Relaxed structures: MnTiO3

Biaxial strain was applied to MnTiO3 in the (0001) plane. Positive strain is tensile. The atoms and the rest of the lattice relaxed, so that the only stress is the imposed one.

MnTiO3 (R3c), spin-polarized, relaxed in PBEsol (GPAW):
{"group": "R3c", "cell": {"a": 5.117, "c": 13.842}, "sites": [["Mn", "6a", 0, 0, 0.2164], ["O", "18b", 0.0118, 0.3788, 0.2716], ["Ti", "6a", 0, 0, 0.0024]]}

MnTiO3 (R3c), -0.75% biaxial strain in the (0001) plane, spin-polarized, relaxed in PBEsol (GPAW):
{"group": "R3c", "cell": {"a": 5.078, "c": 13.943}, "sites": [["Mn", "6a", 0, 0, 0.2848], ["O", "18b", 0.0439, 0.3454, 0.0615], ["Ti", "6a", 0, 0, 0.497]]}

MnTiO3 (R3c), -1.5% biaxial strain in the (0001) plane, spin-polarized, relaxed in PBEsol (GPAW):
{"group": "R3c", "cell": {"a": 5.04, "c": 14.052}, "sites": [["Mn", "6a", 0, 0, 0.2139], ["O", "18b", 0.0124, 0.3755, 0.272], ["Ti", "6a", 0, 0, 0.0037]]}

MnTiO3 (R3c), -2.25% biaxial strain in the (0001) plane, spin-polarized, relaxed in PBEsol (GPAW):
{"group": "R3c", "cell": {"a": 5.002, "c": 14.155}, "sites": [["Mn", "6a", 0, 0, 0.2127], ["O", "18b", 0.0127, 0.3735, 0.2722], ["Ti", "6a", 0, 0, 0.0043]]}

MnTiO3 (R3c), -2.25% biaxial strain in the (0001) plane, other dimensions held, spin-polarized, relaxed in PBEsol (GPAW):
{"group": "R3c", "cell": {"a": 5.002, "c": 13.844}, "sites": [["Mn", "6a", 0, 0, 0.2137], ["O", "18b", 0.0136, 0.3735, 0.2718], ["Ti", "6a", 0, 0, 0.0045]]}
